Relaxed structures: HfSnS4

In HfSnS4, a fraction x of the S atoms was replaced by Se. Every composition used one cell of 12 atoms with 8 of these sites, and the atoms and the lattice relaxed.

HfSnS4 (Cm), relaxed in r2SCAN+D3(BJ) (our DFT code):
{"group": "Cm", "cell": {"a": 6.31, "b": 3.646, "c": 11.911, "beta": 90.01}, "sites": [["Hf", "2a", 0.3334, 0, 0.8736], ["S", "2a", 0.0001, 0, 0.9936], ["S", "2a", 0.1667, 0.5, 0.7537], ["S", "2a", 0.3332, 0, 0.2533], ["S", "2a", 0.4999, 0.5, 0.4994], ["Sn", "2a", 0.1666, 0.5, 0.3763]]}

HfSnS4 (Cm), relaxed in rVV10 (our DFT code):
{"group": "Cm", "cell": {"a": 6.409, "b": 3.704, "c": 11.82, "beta": 90.01}, "sites": [["Hf", "2a", 0.3333, 0, 0.8738], ["S", "2a", 0.0001, 0, 0.5032], ["S", "2a", 0.1666, 0.5, 0.7522], ["S", "2a", 0.3334, 0, 0.2491], ["S", "2a", 0.5, 0.5, 0.9956], ["Sn", "2a", 0.1667, 0.5, 0.376]]}

HfSnS4 (started in Cm), relaxed in HSE06+D3(BJ) (our DFT code):
{"group": "P3m1", "cell": {"a": 3.612, "c": 11.504}, "sites": [["Hf", "1c", "2/3", "1/3", 0.1264], ["S", "1a", 0, 0, 0.0014], ["S", "1a", 0, 0, 0.4971], ["S", "1b", "1/3", "2/3", 0.2512], ["S", "1c", "2/3", "1/3", 0.7501], ["Sn", "1b", "1/3", "2/3", 0.6237]]}

HfSnS4 (Cm), relaxed in rev-vdW-DF2 (CP2K):
{"group": "Cm", "cell": {"a": 6.362, "b": 3.676, "c": 11.71, "beta": 90.02}, "sites": [["Hf", "2a", 0.1666, 0.5, 0.126], ["S", "2a", 0, 0, 0.4945], ["S", "2a", 0.1667, 0.5, 0.7534], ["S", "2a", 0.3333, 0, 0.2478], ["S", "2a", 0.4999, 0.5, 0.0042], ["Sn", "2a", 0.3334, 0, 0.6241]]}

Hf2Sn2Se3S5 (Cm), relaxed in r2SCAN+D3(BJ) (our DFT code):
{"group": "Cm", "cell": {"a": 25.157, "b": 3.703, "c": 6.399, "beta": 104.05}, "sites": [["Hf", "2a", 0.0653, 0, 0.7354], ["Hf", "2a", 0.0654, 0.5, 0.2395], ["S", "2a", 0.0076, 0.5, 0.516], ["S", "2a", 0.1223, 0.5, 0.9597], ["S", "2a", 0.1226, 0, 0.4569], ["S", "2a", 0.2517, 0, 0.2506], ["S", "2a", 0.3703, 0, 0.0291], ["Se", "2a", 0.2452, 0.5, 0.7415], ["Se", "2a", 0.3775, 0.5, 0.5351], ["Se", "2a", 0.4998, 0.5, 0.008], ["Sn", "2a", 0.3109, 0.5, 0.139], ["Sn", "2a", 0.3115, 0, 0.6392]]}

Hf2Sn2Se3S5 (Cm), relaxed in rVV10 (our DFT code):
{"group": "Cm", "cell": {"a": 25.011, "b": 3.765, "c": 6.501, "beta": 104.25}, "sites": [["Hf", "2a", 0.0653, 0, 0.736], ["Hf", "2a", 0.0656, 0.5, 0.2402], ["S", "2a", 0.0069, 0.5, 0.5162], ["S", "2a", 0.1229, 0.5, 0.9604], ["S", "2a", 0.1232, 0, 0.4573], ["S", "2a", 0.2498, 0, 0.2491], ["S", "2a", 0.3722, 0, 0.0305], ["Se", "2a", 0.2431, 0.5, 0.7392], ["Se", "2a", 0.38, 0.5, 0.5358], ["Se", "2a", 0.4984, 0.5, 0.0078], ["Sn", "2a", 0.3108, 0.5, 0.1385], ["Sn", "2a", 0.3118, 0, 0.639]]}

Hf2Sn2Se3S5 (Cm), relaxed in HSE06+D3(BJ) (our DFT code):
{"group": "Cm", "cell": {"a": 24.308, "b": 3.664, "c": 6.334, "beta": 104.43}, "sites": [["Hf", "2a", 0.0653, 0, 0.7353], ["Hf", "2a", 0.0654, 0.5, 0.2391], ["S", "2a", 0.0051, 0.5, 0.513], ["S", "2a", 0.1249, 0.5, 0.9619], ["S", "2a", 0.1251, 0, 0.4591], ["S", "2a", 0.2498, 0, 0.2492], ["S", "2a", 0.372, 0, 0.0319], ["Se", "2a", 0.2434, 0.5, 0.7397], ["Se", "2a", 0.3796, 0.5, 0.5367], ["Se", "2a", 0.497, 0.5, 0.0052], ["Sn", "2a", 0.3107, 0.5, 0.1392], ["Sn", "2a", 0.3118, 0, 0.6397]]}

Hf2Sn2Se5S3 (Cm), relaxed in r2SCAN+D3(BJ) (our DFT code):
{"group": "Cm", "cell": {"a": 25.519, "b": 3.738, "c": 6.462, "beta": 104.14}, "sites": [["Hf", "2a", 0.4359, 0.5, 0.6063], ["Hf", "2a", 0.4364, 0, 0.1067], ["S", "2a", 0.2481, 0.5, 0.7431], ["S", "2a", 0.3807, 0.5, 0.2201], ["S", "2a", 0.492, 0.5, 0.9925], ["Se", "2a", 0.1251, 0, 0.7909], ["Se", "2a", 0.1253, 0.5, 0.2897], ["Se", "2a", 0.2546, 0, 0.2479], ["Se", "2a", 0.3724, 0, 0.7114], ["Se", "2a", 0.4998, 0, 0.5028], ["Sn", "2a", 0.1898, 0.5, 0.0176], ["Sn", "2a", 0.1898, 0, 0.5209]]}

Hf2Sn2Se5S3 (Cm), relaxed in rVV10 (our DFT code):
{"group": "Cm", "cell": {"a": 25.392, "b": 3.802, "c": 6.568, "beta": 104.37}, "sites": [["Hf", "2a", 0.4359, 0.5, 0.6072], ["Hf", "2a", 0.4365, 0, 0.1075], ["S", "2a", 0.2499, 0.5, 0.7437], ["S", "2a", 0.3802, 0.5, 0.2208], ["S", "2a", 0.4926, 0.5, 0.9936], ["Se", "2a", 0.0012, 0.5, 0.5048], ["Se", "2a", 0.1229, 0, 0.7888], ["Se", "2a", 0.123, 0.5, 0.2865], ["Se", "2a", 0.2571, 0, 0.2491], ["Se", "2a", 0.3711, 0, 0.7113], ["Sn", "2a", 0.1897, 0, 0.5199], ["Sn", "2a", 0.1899, 0.5, 0.0168]]}

Hf2Sn2Se5S3 (Cm), relaxed in HSE06+D3(BJ) (our DFT code):
{"group": "Cm", "cell": {"a": 24.635, "b": 3.696, "c": 6.392, "beta": 104.53}, "sites": [["Hf", "2a", 0.0634, 0.5, 0.8933], ["Hf", "2a", 0.0642, 0, 0.3938], ["S", "2a", 0.0052, 0, 0.0048], ["S", "2a", 0.1218, 0, 0.7831], ["S", "2a", 0.2501, 0, 0.255], ["Se", "2a", 0.1304, 0.5, 0.291], ["Se", "2a", 0.2433, 0.5, 0.7499], ["Se", "2a", 0.3768, 0, 0.7128], ["Se", "2a", 0.3769, 0.5, 0.2108], ["Se", "2a", 0.4974, 0, 0.4942], ["Sn", "2a", 0.3102, 0, 0.9822], ["Sn", "2a", 0.3103, 0.5, 0.4792]]}

Hf2Sn2Se5S3 (Cm), relaxed in rev-vdW-DF2 (CP2K):
{"group": "Cm", "cell": {"a": 25.383, "b": 3.774, "c": 6.519, "beta": 104.21}, "sites": [["Hf", "2a", 0.4356, 0.5, 0.6073], ["Hf", "2a", 0.436, 0, 0.1075], ["S", "2a", 0.2508, 0.5, 0.7439], ["S", "2a", 0.3802, 0.5, 0.2215], ["S", "2a", 0.4919, 0.5, 0.9934], ["Se", "2a", 0.0002, 0.5, 0.5041], ["Se", "2a", 0.1231, 0.5, 0.2865], ["Se", "2a", 0.1231, 0, 0.7886], ["Se", "2a", 0.2575, 0, 0.2485], ["Se", "2a", 0.3714, 0, 0.7125], ["Sn", "2a", 0.19, 0, 0.5192], ["Sn", "2a", 0.1901, 0.5, 0.017]]}

HfSnSe3S (Cm), relaxed in rVV10 (our DFT code):
{"group": "Cm", "cell": {"a": 25.559, "b": 3.82, "c": 6.601, "beta": 104.81}, "sites": [["Hf", "2a", 0.0613, 0, 0.7256], ["Hf", "2a", 0.0619, 0.5, 0.2315], ["S", "2a", 0.0062, 0.5, 0.5073], ["S", "2a", 0.2507, 0, 0.2537], ["Se", "2a", 0.1257, 0.5, 0.9598], ["Se", "2a", 0.1262, 0, 0.4572], ["Se", "2a", 0.2445, 0.5, 0.7429], ["Se", "2a", 0.3766, 0, 0.0447], ["Se", "2a", 0.3775, 0.5, 0.5408], ["Se", "2a", 0.498, 0.5, 0.9987], ["Sn", "2a", 0.31, 0.5, 0.1453], ["Sn", "2a", 0.3115, 0, 0.6425]]}

HfSnSe3S (Cm), relaxed in HSE06+D3(BJ) (our DFT code):
{"group": "Cm", "cell": {"a": 24.776, "b": 3.71, "c": 6.421, "beta": 104.92}, "sites": [["Hf", "2a", 0.0617, 0, 0.7257], ["Hf", "2a", 0.062, 0.5, 0.2309], ["S", "2a", 0.0041, 0.5, 0.5046], ["S", "2a", 0.2506, 0, 0.2536], ["Se", "2a", 0.1275, 0.5, 0.9615], ["Se", "2a", 0.1279, 0, 0.459], ["Se", "2a", 0.2447, 0.5, 0.7434], ["Se", "2a", 0.3763, 0, 0.045], ["Se", "2a", 0.3773, 0.5, 0.5411], ["Se", "2a", 0.4965, 0.5, 0.9966], ["Sn", "2a", 0.3098, 0.5, 0.1454], ["Sn", "2a", 0.3116, 0, 0.6431]]}

HfSnSe4 (Cm), relaxed in r2SCAN+D3(BJ) (our DFT code):
{"group": "Cm", "cell": {"a": 6.556, "b": 3.791, "c": 12.55, "beta": 90.01}, "sites": [["Hf", "2a", 0.1666, 0.5, 0.1265], ["Se", "2a", 0, 0, 0.4974], ["Se", "2a", 0.1668, 0.5, 0.7498], ["Se", "2a", 0.3332, 0, 0.2491], ["Se", "2a", 0.5, 0.5, 0.0035], ["Sn", "2a", 0.3334, 0, 0.6237]]}

HfSnSe4 (Cm), relaxed in rVV10 (our DFT code):
{"group": "Cm", "cell": {"a": 6.671, "b": 3.858, "c": 12.476, "beta": 90.01}, "sites": [["Hf", "2a", 0.3332, 0, 0.8738], ["Se", "2a", 0.0002, 0, 0.5069], ["Se", "2a", 0.1665, 0.5, 0.7488], ["Se", "2a", 0.3335, 0, 0.2454], ["Se", "2a", 0.4998, 0.5, 0.9991], ["Sn", "2a", 0.1669, 0.5, 0.376]]}

HfSnSe4 (Cm), relaxed in HSE06+D3(BJ) (our DFT code):
{"group": "Cm", "cell": {"a": 6.479, "b": 3.743, "c": 12.079, "beta": 90.0}, "sites": [["Hf", "2a", 0.1668, 0.5, 0.1266], ["Se", "2a", 0.0002, 0, 0.9976], ["Se", "2a", 0.1665, 0.5, 0.7539], ["Se", "2a", 0.3334, 0, 0.2551], ["Se", "2a", 0.4999, 0.5, 0.4931], ["Sn", "2a", 0.3332, 0, 0.6237]]}
